Relaxed structures: GaAlP2

The Al and Ga atoms of GaAlP2 were arranged in different patterns on the sites that they share. All patterns used one cell of 12 atoms with 6 of these sites, and the atoms and the lattice relaxed.

GaAlP2 (Cm), Cm order with 44% unlike pairs, relaxed in r2SCAN (VASP):
{"group": "Cm", "cell": {"a": 14.332, "b": 3.852, "c": 9.204, "beta": 105.83}, "sites": [["Al", "2a", 0.1111, 0.5, 0.7221], ["Al", "2a", 0.2226, 0, 0.4441], ["Al", "2a", 0.3893, 0.5, 0.7783], ["Ga", "2a", 0.0553, 0.5, 0.1111], ["Ga", "2a", 0.2773, 0, 0.0558], ["Ga", "2a", 0.4445, 0.5, 0.3885], ["P", "2a", 0.0978, 0, 0.5689], ["P", "2a", 0.1528, 0, 0.1804], ["P", "2a", 0.2643, 0.5, 0.9026], ["P", "2a", 0.32, 0.5, 0.5136], ["P", "2a", 0.4305, 0, 0.2356], ["P", "2a", 0.4865, 0, 0.8469]]}

GaAlP2 (Cm), Cm order with 44% unlike pairs, relaxed in PBEsol (VASP):
{"group": "Cm", "cell": {"a": 14.305, "b": 3.847, "c": 9.19, "beta": 105.8}, "sites": [["Al", "2a", 0.1111, 0.5, 0.7221], ["Al", "2a", 0.2226, 0, 0.4439], ["Al", "2a", 0.3893, 0.5, 0.7784], ["Ga", "2a", 0.0553, 0.5, 0.1114], ["Ga", "2a", 0.2774, 0, 0.0559], ["Ga", "2a", 0.4444, 0.5, 0.3881], ["P", "2a", 0.0975, 0, 0.5684], ["P", "2a", 0.1526, 0, 0.1799], ["P", "2a", 0.2643, 0.5, 0.9033], ["P", "2a", 0.3203, 0.5, 0.5134], ["P", "2a", 0.4305, 0, 0.2355], ["P", "2a", 0.4867, 0, 0.8477]]}

GaAlP2 (Cm), Cm order with 56% unlike pairs, relaxed in r2SCAN (VASP):
{"group": "Cm", "cell": {"a": 14.332, "b": 3.852, "c": 9.205, "beta": 105.84}, "sites": [["Al", "2a", 0.1111, 0.5, 0.7217], ["Al", "2a", 0.2226, 0, 0.4441], ["Al", "2a", 0.2778, 0, 0.0552], ["Ga", "2a", 0.0551, 0.5, 0.1111], ["Ga", "2a", 0.3889, 0.5, 0.778], ["Ga", "2a", 0.4449, 0.5, 0.389], ["P", "2a", 0.0979, 0, 0.5691], ["P", "2a", 0.153, 0, 0.1798], ["P", "2a", 0.2642, 0.5, 0.9025], ["P", "2a", 0.32, 0.5, 0.5135], ["P", "2a", 0.4307, 0, 0.2359], ["P", "2a", 0.4865, 0, 0.8468]]}

GaAlP2 (Cm), Cm order with 56% unlike pairs, relaxed in PBEsol (VASP):
{"group": "Cm", "cell": {"a": 14.309, "b": 3.848, "c": 9.189, "beta": 105.8}, "sites": [["Al", "2a", 0.1111, 0.5, 0.7217], ["Al", "2a", 0.2226, 0, 0.444], ["Al", "2a", 0.2779, 0, 0.055], ["Ga", "2a", 0.055, 0.5, 0.1114], ["Ga", "2a", 0.3893, 0.5, 0.7781], ["Ga", "2a", 0.4447, 0.5, 0.3889], ["P", "2a", 0.0975, 0, 0.5686], ["P", "2a", 0.1526, 0, 0.1794], ["P", "2a", 0.2645, 0.5, 0.902], ["P", "2a", 0.3204, 0.5, 0.5139], ["P", "2a", 0.4309, 0, 0.2363], ["P", "2a", 0.4864, 0, 0.8474]]}

GaAlP2 (Cm), relaxed in r2SCAN (VASP):
{"group": "Cm", "cell": {"a": 6.67, "b": 3.853, "c": 6.343, "beta": 90.0}, "sites": [["Al", "2a", 0.1667, 0.5, 0.9988], ["Ga", "2a", 0.3332, 0, 0.5004], ["P", "2a", 0.1666, 0.5, 0.3736], ["P", "2a", 0.3333, 0, 0.8742]]}

GaAlP2 (Cm), relaxed in PBEsol (VASP):
{"group": "Cm", "cell": {"a": 6.661, "b": 3.848, "c": 6.332, "beta": 90.0}, "sites": [["Al", "2a", 0.1666, 0.5, 0.0011], ["Ga", "2a", 0.3333, 0, 0.4998], ["P", "2a", 0.1667, 0.5, 0.6257], ["P", "2a", 0.3332, 0, 0.1264]]}

GaAlP2 (Cm), Cm order with 50% unlike pairs, relaxed in r2SCAN (VASP):
{"group": "Cm", "cell": {"a": 14.332, "b": 3.853, "c": 9.204, "beta": 105.84}, "sites": [["Al", "2a", 0.1117, 0.5, 0.7222], ["Al", "2a", 0.3892, 0.5, 0.778], ["Al", "2a", 0.4445, 0.5, 0.3881], ["Ga", "2a", 0.0554, 0.5, 0.1112], ["Ga", "2a", 0.222, 0, 0.4441], ["Ga", "2a", 0.2777, 0, 0.0558], ["P", "2a", 0.0976, 0, 0.569], ["P", "2a", 0.153, 0, 0.1802], ["P", "2a", 0.2645, 0.5, 0.9027], ["P", "2a", 0.3199, 0.5, 0.5132], ["P", "2a", 0.4308, 0, 0.2357], ["P", "2a", 0.4867, 0, 0.8466]]}

GaAlP2 (Cm), Cm order with 50% unlike pairs, relaxed in PBEsol (VASP):
{"group": "Cm", "cell": {"a": 14.306, "b": 3.848, "c": 9.19, "beta": 105.81}, "sites": [["Al", "2a", 0.1117, 0.5, 0.7221], ["Al", "2a", 0.3891, 0.5, 0.778], ["Al", "2a", 0.4445, 0.5, 0.3879], ["Ga", "2a", 0.0556, 0.5, 0.1113], ["Ga", "2a", 0.2221, 0, 0.4439], ["Ga", "2a", 0.2775, 0, 0.0559], ["P", "2a", 0.0978, 0, 0.5687], ["P", "2a", 0.1529, 0, 0.1804], ["P", "2a", 0.2645, 0.5, 0.9035], ["P", "2a", 0.3195, 0.5, 0.5129], ["P", "2a", 0.4307, 0, 0.2349], ["P", "2a", 0.4868, 0, 0.8471]]}
